Relaxed structures: Pd2Se3

Films of Pd2Se3 with (0001) faces were cut to different thicknesses. Each has the bulk's composition, and bare surfaces. The in-plane lattice was held at the bulk's, and all atoms relaxed.

Pd2Se3 (R-3c), relaxed in r2SCAN:
{"group": "R-3c", "cell": {"a": 6.479, "c": 16.859}, "sites": [["Pd", "12c", 0, 0, 0.1528], ["Se", "18e", 0, 0.3054, 0.25]]}

The (0001) surface of Pd2Se3 (R-3c), 5.5 Å film, relaxed in r2SCAN:
10
Lattice="6.4793 0 0 -3.2397 5.6112 0 0 0 17.9663" pbc="T T F"
Se 2.046 0.198 7.484
Se 5.285 1.673 7.484
Se 2.388 3.741 7.484
Pd 0 3.741 7.646
Pd 0 0 8.983
Pd 3.24 1.87 8.983
Pd 0 3.741 10.321
Se 4.434 0.198 10.482
Se 1.194 1.673 10.482
Se 4.091 3.741 10.482

The (0001) surface of Pd2Se3 (R-3c), 5.5 Å film, relaxed in PBEsol:
10
Lattice="6.4663 0 0 -3.2331 5.6 0 0 0 17.9663" pbc="T T F"
Se 2.042 0.197 7.52
Se 5.275 1.669 7.52
Se 2.383 3.733 7.52
Pd 0 3.733 7.666
Pd 0 0 8.983
Pd 3.233 1.867 8.983
Pd 0 3.733 10.3
Se 4.425 0.197 10.446
Se 1.192 1.669 10.446
Se 4.083 3.733 10.446

The (0001) surface of Pd2Se3 (R-3c), 8.2 Å film, relaxed in r2SCAN:
15
Lattice="6.4793 0 0 -3.2397 5.6112 0 0 0 20.7017" pbc="T T F"
Se 2.16 0 7.569
Se -1.08 1.87 7.569
Se 2.16 3.741 7.569
Pd 0 0 8.845
Pd 3.24 1.87 8.845
Pd 0 3.741 8.845
Se 4.32 0 10.351
Se 1.08 1.87 10.351
Se -2.16 3.741 10.351
Pd 0 0 11.857
Pd 3.24 1.87 11.857
Pd 0 3.741 11.857
Se 2.16 0 13.133
Se -1.08 1.87 13.133
Se 2.16 3.741 13.133

The (0001) surface of Pd2Se3 (R-3c), 8.2 Å film, relaxed in PBEsol:
15
Lattice="6.4663 0 0 -3.2331 5.6 0 0 0 20.7017" pbc="T T F"
Se 2.155 0 7.647
Se -1.078 1.867 7.647
Se 2.155 3.733 7.647
Pd 0 0 8.89
Pd 3.233 1.867 8.89
Pd 0 3.733 8.89
Se 4.311 0 10.351
Se 1.078 1.867 10.351
Se -2.155 3.733 10.351
Pd 0 0 11.812
Pd 3.233 1.867 11.812
Pd 0 3.733 11.812
Se 2.155 0 13.055
Se -1.078 1.867 13.055
Se 2.155 3.733 13.055

The (0001) surface of Pd2Se3 (R-3c), 10.9 Å film, relaxed in r2SCAN:
20
Lattice="6.4793 0 0 -3.2397 5.6112 0 0 0 23.4371" pbc="T T F"
Se 2.182 0.039 7.479
Se 5.355 1.87 7.479
Se 2.182 3.702 7.479
Pd 0 0 8.746
Pd 0 3.741 8.746
Pd 3.24 1.87 8.841
Se 1.054 1.87 10.157
Se -2.147 3.763 10.157
Se 1.093 5.589 10.157
Pd 0 0 11.718
Pd 0 3.741 11.719
Se -1.054 1.87 13.28
Se 2.147 3.763 13.28
Se -1.093 5.589 13.28
Pd 3.24 1.87 14.596
Pd 0 0 14.691
Pd 0 3.741 14.691
Se 4.297 0.038 15.958
Se 1.124 1.87 15.958
Se 4.297 3.702 15.958

The (0001) surface of Pd2Se3 (R-3c), 10.9 Å film, relaxed in PBEsol:
20
Lattice="6.4663 0 0 -3.2331 5.6 0 0 0 23.4371" pbc="T T F"
Se 2.184 0.049 7.598
Se 5.332 1.867 7.598
Se 2.184 3.684 7.598
Pd 0 0 8.824
Pd 0 3.733 8.824
Pd 3.233 1.867 8.948
Se 1.05 1.867 10.209
Se -2.141 3.757 10.209
Se 1.092 5.576 10.209
Pd 0 0 11.718
Pd 0 3.733 11.719
Se -1.05 1.867 13.229
Se 2.142 3.757 13.229
Se -1.092 5.576 13.229
Pd 3.233 1.867 14.49
Pd 0 0 14.613
Pd 0 3.733 14.613
Se 4.282 0.049 15.839
Se 1.134 1.867 15.839
Se 4.283 3.684 15.839
